Relaxed structures: SrFeO2

In SrFeO2, the spins of the Fe atoms were started parallel, alternating in sign from one plane of Fe to the next, or absent. The atoms, the lattice and the sizes of the moments relaxed in each state.

SrFeO2 (P4/mmm), spins ferromagnetic, relaxed in LDA (VASP):
{"group": "P4/mmm", "cell": {"a": 3.76, "c": 3.473}, "sites": [["Fe", "1a", 0, 0, 0], ["O", "2f", 0, 0.5, 0], ["Sr", "1d", 0.5, 0.5, 0.5]]}

SrFeO2 (P4/mmm), spins ferromagnetic, relaxed in WC (SIESTA) (doubtful):
{"group": "P4/mmm", "cell": {"a": 3.871, "c": 3.466}, "sites": [["Fe", "1a", 0, 0, 0], ["O", "2f", 0, 0.5, 0], ["Sr", "1d", 0.5, 0.5, 0.5]]}

SrFeO2 (P4/mmm), spins alternating (001) planes, relaxed in LDA (VASP):
{"group": "P4/mmm", "cell": {"a": 3.742, "c": 3.524}, "sites": [["Fe", "1a", 0, 0, 0], ["O", "2f", 0, 0.5, 0], ["Sr", "1d", 0.5, 0.5, 0.5]]}

SrFeO2 (P4/mmm), spins alternating (001) planes, relaxed in WC (SIESTA):
{"group": "P4/mmm", "cell": {"a": 3.855, "c": 3.533}, "sites": [["Fe", "1a", 0, 0, 0], ["O", "2f", 0, 0.5, 0], ["Sr", "1d", 0.5, 0.5, 0.5]]}

SrFeO2 (started in P4/mmm), spins alternating (100) planes, relaxed in LDA (VASP):
{"group": "Pmmm", "cell": {"a": 3.486, "b": 3.717, "c": 3.807}, "sites": [["Fe", "1a", 0, 0, 0], ["O", "1c", 0, 0, 0.5], ["O", "1e", 0, 0.5, 0], ["Sr", "1h", 0.5, 0.5, 0.5]]}

SrFeO2 (started in P4/mmm), spins alternating (100) planes, relaxed in WC (SIESTA):
{"group": "Pmmm", "cell": {"a": 3.486, "b": 3.828, "c": 3.929}, "sites": [["Fe", "1a", 0, 0, 0], ["O", "1c", 0, 0, 0.5], ["O", "1e", 0, 0.5, 0], ["Sr", "1h", 0.5, 0.5, 0.5]]}

SrFeO2 (P4/mmm), spins alternating (110) planes, relaxed in LDA (VASP):
{"group": "P4/mmm", "cell": {"a": 3.714, "c": 3.552}, "sites": [["Fe", "1a", 0, 0, 0], ["O", "2f", 0, 0.5, 0], ["Sr", "1d", 0.5, 0.5, 0.5]]}

SrFeO2 (P4/mmm), spins alternating (110) planes, relaxed in WC (SIESTA):
{"group": "P4/mmm", "cell": {"a": 3.941, "c": 3.432}, "sites": [["Fe", "1a", 0, 0, 0], ["O", "2f", 0, 0.5, 0], ["Sr", "1d", 0.5, 0.5, 0.5]]}

SrFeO2 (P4/mmm), no spin, relaxed in LDA (VASP):
{"group": "P4/mmm", "cell": {"a": 3.677, "c": 3.582}, "sites": [["Fe", "1a", 0, 0, 0], ["O", "2f", 0, 0.5, 0], ["Sr", "1d", 0.5, 0.5, 0.5]]}

SrFeO2 (P4/mmm), no spin, relaxed in WC (SIESTA):
{"group": "P4/mmm", "cell": {"a": 3.722, "c": 3.622}, "sites": [["Fe", "1a", 0, 0, 0], ["O", "2f", 0, 0.5, 0], ["Sr", "1d", 0.5, 0.5, 0.5]]}
